Computed properties of Ta4NbWC2N4 (Imm2)

This crystal was built from Ta2NbCN2 (Amm2; itself made from TaN by substitution) by replacing 50% of the Nb by W in an ordered pattern.

Method
VASP relaxed the cell in PBE, with PBE PAW potentials (C, N, Nb_sv, Ta_pv, W_sv), a 520 eV cutoff, Gaussian smearing of 0.1 eV. A copy was also relaxed with the machine-learned potential PET-OMAD-S.

Computing times, on virtual CPUs of a shared server
Method | k-points | One run
PBE (VASP) | 6×6×6 | 3.5 min on 1 CPU
r2SCAN (VASP) | 6×6×6 | 2.4 min on 4 CPUs
PET-OMAD-S | n/a | under 1 s on 1 CPU
One run is the wall time to compute the 12-atom cell from scratch, at fixed geometry with those k-points, plus any analysis of its bands, orbitals and charges, which differs between methods.

The density of states is a broadened average over interpolated bands, and can be 20% or more from the value at the Fermi level itself. The formation energy's elemental references include diamond-cubic C.

Structure
Orthorhombic, Imm2 (No. 44), with a = 5.832 Å, b = 9.201 Å, c = 5.206 Å
C 2a (0, 0, 0.383), 2b (1/2, 0, 0.394)
N 4d (0, 0.304, 0.308), 4d (0, 0.193, 0.809)
W 2a (0, 0, 0.995)
Nb 2b (0, 1/2, 0.495)
Ta 8e (0.250, 0.334, 0.000)

Properties
Method | Formation energy (eV/atom) | Volume per atom (Å³) | Bulk modulus (GPa) | Density of states within 0.4 eV of E_F (states/eV per atom)
PBE | −0.837 | 11.64 | n/a | 0.15
PET-OMAD-S | −0.906 | 11.36 | 302 | n/a

It has no band gap in PBE, and the states at the Fermi level are mainly Ta d and W d. Local-orbital LDA in the program SIESTA disagrees on the formation energy, giving −1.265 eV/atom.

Stability
At 0 K, PET-OMAD-S finds no imaginary vibration in a supercell of 24 atoms. Its PBE energy of mixing from Ta2NbCN2 and Ta2WCN2 in the Amm2 structure is −16 meV/atom.